Relaxed structures: ZrRu2Si2

One point defect at a time was put into ZrRu2Si2: Si vacancy; Si-on-Zr antisite; Ru vacancy. The perfect cell has 25 atoms. Its lattice was held, and the atoms relaxed.

A neutral Si vacancy in ZrRu2Si2 (I4/mmm), 25-atom cell, relaxed in r2SCAN:
{"group": "I4/m", "cell": {"a": 9.119, "c": 9.328}, "sites": [["Ru", "4d", 0, 0.5, 0.25], ["Ru", "16i", 0.0996, 0.1937, 0.2996], ["Si", "2b", 0, 0, 0.5], ["Si", "16i", 0.0885, 0.7211, 0.1389], ["Zr", "2a", 0, 0, 0], ["Zr", "8h", 0.1188, 0.6786, 0.5]]}

A neutral Si vacancy in ZrRu2Si2 (I4/mmm), 25-atom cell, relaxed in PBEsol:
{"group": "I4/m", "cell": {"a": 9.057, "c": 9.333}, "sites": [["Ru", "4d", 0, 0.5, 0.25], ["Ru", "16i", 0.0989, 0.1928, 0.2976], ["Si", "2b", 0, 0, 0.5], ["Si", "16i", 0.089, 0.7204, 0.1367], ["Zr", "2a", 0, 0, 0], ["Zr", "8h", 0.1192, 0.6794, 0.5]]}

A neutral Si-on-Zr antisite in ZrRu2Si2 (I4/mmm), 25-atom cell, relaxed in r2SCAN:
25
Lattice="-6.1172 -2.0391 -4.6642 -6.1172 -2.0391 4.6642 -2.0391 6.1172 -4.6642" pbc="T T T"
Ru -8.145 2.037 -7.022
Ru -6.095 4.021 -6.976
Si -6.654 -1.27 -4.65
Zr -6.13 2.036 -4.65
Zr -10.247 2.094 -4.65
Si -12.222 -0.09 -3.459
Si -3.921 -0.054 -3.454
Si -8.273 0.124 -3.469
Si -4.089 3.989 -3.488
Ru -8.1 -2.047 -2.528
Ru -6.087 -0.062 -2.516
Ru -10.21 -0.066 -2.296
Ru -8.145 2.037 -2.278
Ru -4.093 1.973 -2.339
Ru -6.095 4.021 -2.324
Si -10.038 -2.093 -1.182
Si -6.14 -2.031 -1.191
Si -6.104 1.949 -1.177
Si -2.155 2.164 -1.167
Si -10.206 1.95 -1.148
Zr -4.163 -0.065 0.014
Zr -8.097 -0.029 0.014
Si -6.14 -2.031 1.219
Ru -6.087 -0.062 2.545
Ru -8.1 -2.047 2.557

A neutral Si-on-Zr antisite in ZrRu2Si2 (I4/mmm), 25-atom cell, relaxed in PBEsol:
25
Lattice="-6.0754 -2.0251 -4.6663 -6.0754 -2.0251 4.6663 -2.0251 6.0754 -4.6663" pbc="T T T"
Ru -8.098 2.035 -7.059
Ru -6.067 3.997 -7.016
Si -6.563 -1.403 -4.652
Zr -6.114 2.044 -4.652
Zr -10.145 2.087 -4.652
Si -12.132 -0.107 -3.471
Si -3.886 -0.037 -3.469
Si -8.206 0.142 -3.481
Si -4.091 3.962 -3.494
Ru -8.047 -2.024 -2.544
Ru -6.045 -0.057 -2.534
Ru -10.14 -0.059 -2.301
Ru -4.065 1.966 -2.337
Ru -6.067 3.997 -2.288
Ru -8.098 2.035 -2.245
Si -9.961 -2.063 -1.169
Si -6.1 -2.011 -1.188
Si -6.056 1.918 -1.167
Si -2.131 2.167 -1.157
Si -10.167 1.937 -1.144
Zr -4.125 -0.067 0.014
Zr -8.04 -0.03 0.014
Si -6.1 -2.011 1.216
Ru -8.047 -2.024 2.572
Ru -6.045 -0.057 2.562

A neutral Ru vacancy in ZrRu2Si2 (I4/mmm), 25-atom cell, relaxed in r2SCAN:
{"group": "I-4", "cell": {"a": 9.119, "c": 9.328}, "sites": [["Ru", "2c", 0, 0.5, 0.25], ["Ru", "8g", 0.1022, 0.1971, 0.7465], ["Ru", "8g", 0.1033, 0.2003, 0.254], ["Si", "4e", 0, 0, 0.1278], ["Si", "8g", 0.0925, 0.6828, 0.6408], ["Si", "8g", 0.098, 0.6966, 0.3797], ["Zr", "2b", 0, 0, 0.5], ["Zr", "8g", 0.0956, 0.7002, 0.0011]]}

A neutral Ru vacancy in ZrRu2Si2 (I4/mmm), 25-atom cell, relaxed in PBEsol:
{"group": "I-4", "cell": {"a": 9.057, "c": 9.333}, "sites": [["Ru", "2c", 0, 0.5, 0.25], ["Ru", "8g", 0.1027, 0.196, 0.7454], ["Ru", "8g", 0.1044, 0.2001, 0.2551], ["Si", "4e", 0, 0, 0.1271], ["Si", "8g", 0.0905, 0.6779, 0.6424], ["Si", "8g", 0.0977, 0.6959, 0.3819], ["Zr", "2b", 0, 0, 0.5], ["Zr", "8g", 0.0959, 0.7016, 0.0021]]}
